Orthorhombic MgLi2SiS4 from first principles

MgLi2SiS4 was derived from MgCu2SiS4 (Pmn21) by replacing Cu by Li.

Our DFT code relaxed the cell in PBE, with our DFT code's soft PAW datasets, plane waves to 420 eV, Gaussian smearing of 0.02 eV. That geometry also served for the hybrid PBE0 (VASP). A copy was also relaxed with the machine-learned potential PET-OMat-S.

Computing times, on virtual CPUs of a shared Intel Xeon (Granite Rapids) server
Method | k-points | One run
PBE (our DFT code) | 3×4×4 | 2.5 min on 1 CPU
r2SCAN+D4 (our DFT code) | 3×4×4 | 56 s on 1 CPU
PBE0 (VASP) | 2×2×2 | not given
PET-OMat-S | n/a | under 1 s on 1 CPU
One run is the wall time to compute the 16-atom cell from scratch, at fixed geometry with those k-points, plus any analysis of its bands, orbitals and charges, which differs between methods.

The formation energy's elemental references include the S8 molecule.

The crystal is orthorhombic (Pmn21). Its primitive cell in extended XYZ format, in Å:
16
Lattice="7.6091 0 0 0 6.8556 0 0 0 6.2891" pbc="T T T"
Mg 3.805 4.415 6.265
Mg 0 2.441 3.121
Si 3.805 2.243 3.152
Si 0 4.612 0.007
S 5.545 1.197 2.438
S 2.064 1.197 2.438
S 5.869 5.659 5.583
S 1.74 5.659 5.583
S 3.805 2.17 5.296
S 0 4.685 2.151
S 3.805 4.274 2.464
S 0 2.582 5.608
Li 5.744 1.164 6.284
Li 1.865 1.164 6.284
Li 5.67 5.692 3.14
Li 1.939 5.692 3.14

Li has 4 S at 2.40 to 2.47 Å; Mg has 4 S at 2.44 to 2.50 Å; Si has 4 S at 2.14 to 2.15 Å.

Property | Method and value
Band gap (eV) | PBE gives 3.35, PBE0 gives 5.23
Formation energy (eV/atom) | PBE gives −1.187, PET-OMat-S gives −1.183
Volume per atom (Å³) | PBE gives 20.50, PET-OMat-S gives 20.47
Bulk modulus (GPa) | PBE gives 41, PET-OMat-S gives 41
Shear modulus (GPa) | PBE gives 18, PET-OMat-S gives 18

In PBE the gap is direct; the valence edge is mainly S p.

At 0 K, PBE finds no imaginary vibration at the zone centre.